Relaxed structures: CaMgC4

Films of CaMgC4 with (010) faces were cut to different thicknesses. Each has the bulk's composition, and bare surfaces. Indices refer to the conventional cell of the ordered crystal (Cm). The in-plane lattice was held at the bulk's, and all atoms relaxed.

The (010) surface of CaMgC4 (Cm), 3.7 Å film, relaxed in PBE (VASP):
12
Lattice="6.9606 0 0 -1.9034 6.7135 0 0 0 14.8382" pbc="T T F"
C 2.221 3.661 6.359
C -1.596 6.409 6.358
C 6.288 0.476 6.458
C 3.201 2.881 6.459
Ca 0.313 5.035 7.041
Mg 4.745 1.678 7.362
Mg 3.793 5.035 7.476
Ca 1.264 1.678 7.797
C 5.336 3.832 8.38
C 2.249 6.238 8.379
C 3.173 0.304 8.479
C -0.644 3.052 8.48

The (010) surface of CaMgC4 (Cm), 5.5 Å film, relaxed in PBE (VASP):
18
Lattice="6.9606 0 0 -1.9034 6.7135 0 0 0 16.6763" pbc="T T F"
C 6.631 0.817 6.133
C 0.684 0.083 6.182
C 3.165 2.861 6.45
C 2.162 3.608 6.514
Ca 0.036 4.779 6.453
Mg 4.867 1.671 6.797
C 4.043 0.272 8.338
Ca 1.322 1.491 8.338
C -0.758 3.091 8.338
C 5.209 3.869 8.338
Mg 3.133 4.566 8.338
C 1.283 6.067 8.338
Mg 4.867 1.671 9.879
C 3.165 2.861 10.226
C 2.162 3.608 10.162
Ca 0.036 4.779 10.224
C 0.684 0.083 10.494
C 6.631 0.817 10.543

The (010) surface of CaMgC4 (Cm), 7.4 Å film, relaxed in PBE (VASP):
24
Lattice="6.9606 0 0 -1.9034 6.7135 0 0 0 18.5145" pbc="T T F"
C 2.322 3.637 6.168
C -1.59 6.463 6.31
Ca 0.269 4.908 6.378
C 3.189 2.776 6.451
C 6.229 0.356 6.645
Mg 4.795 1.72 7.363
Mg 3.572 4.949 7.677
Ca 1.371 1.524 8.109
C 5.47 3.922 8.143
C 1.448 6.346 8.12
C -0.467 3.197 8.252
C 3.736 0.482 8.968
C 2.784 3.839 9.547
C -1.419 6.554 10.263
C 6.422 0.566 10.371
C 2.4 2.989 10.394
Ca 0.419 4.88 10.405
Mg 4.524 1.592 10.837
Mg 3.843 5.077 11.152
C 5.277 3.713 11.869
Ca 1.22 1.551 12.136
C 2.237 6.132 12.063
C -0.638 3.107 12.204
C 3.274 0.281 12.346
